Relaxed structures: BaSrNiAsO6

The Sr and Ba atoms of BaSrNiAsO6 were arranged in different patterns on the sites that they share. All patterns used one cell of 20 atoms with 4 of these sites, and the atoms and the lattice relaxed.

BaSrNiAsO6 (I-4m2), relaxed in PBEsol (VASP):
{"group": "I-4m2", "cell": {"a": 5.471, "c": 7.735}, "sites": [["As", "2a", 0, 0, 0], ["Ba", "2d", 0, 0.5, 0.75], ["Ni", "2b", 0, 0, 0.5], ["O", "4e", 0, 0, 0.2445], ["O", "8g", 0.2446, 0.2446, 0], ["Sr", "2c", 0, 0.5, 0.25]]}
